Monoclinic ZrTi2Ta6 from first principles

ZrTi2Ta6 was derived from ZrTi2Nb6 (C2/m) by replacing Nb by Ta.

Structure relaxed by PBEsol in a DFT program. Relaxed separately: the hybrid HSE06, the machine-learned potential PET-OMat-S and r2SCAN.

Computing times, on virtual CPUs of a shared AMD EPYC server
Method | k-points | One run
PBEsol | 8×8×5 | 93 s on 1 CPU
r2SCAN | 8×8×5 | 83 s on 1 CPU
HSE06 | 8×8×5 | 2.5 min on 8 CPUs
HISS | 8×8×5 | 2.9 min on 8 CPUs
PET-OMat-S | n/a | under 1 s on 1 CPU
One run is the wall time to compute the 9-atom cell from scratch, at fixed geometry with those k-points, plus any analysis of its bands, orbitals and charges, which differs between methods.

HSE06 tends to make a metal's bands too wide and its moments too large, so a GGA is often nearer to measurement. The density of states is a broadened average over interpolated bands, and can be 20% or more from the value at the Fermi level itself.

The crystal is monoclinic, C2/m (No. 12), with a = 9.904 Å, b = 4.650 Å, c = 7.157 Å, β = 103.3°. Its sites are Ti 4i (0.116, 0, 0.660); Zr 2a (0, 0, 0); Ta 4i (0.227, 0, 0.339), 4i (0.328, 0, 0.004), 4i (0.558, 0, 0.336).

Property | Method and value
Formation energy (eV/atom) | PBEsol gives 0.074, HSE06 gives 0.108, PET-OMat-S gives 0.073, r2SCAN gives 0.090
Volume per atom (Å³) | PBEsol gives 17.82, HSE06 gives 18.38, PET-OMat-S gives 18.50, r2SCAN gives 18.31
Bulk modulus (GPa) | PBEsol gives 167, PET-OMat-S gives 144, r2SCAN gives 162
Density of states at E_F (states/eV per atom) | PBEsol gives 1.66, HSE06 gives 1.13, r2SCAN gives 1.55
Shear modulus (GPa) | PBEsol gives 45, PET-OMat-S gives 29, r2SCAN gives 41
Debye temperature from elasticity (K) | PBEsol gives 237, PET-OMat-S gives 192, r2SCAN gives 229
Highest phonon at Γ (cm⁻¹) | PBEsol gives 196, PET-OMat-S gives 180, r2SCAN gives 195

It has no band gap in PBEsol, and the states at the Fermi level are mainly Ta d and Ti d. It has none in HSE06 or HISS either.

At 0 K, PBEsol finds no imaginary vibration at the zone centre. In PBEsol it is unstable against its elements.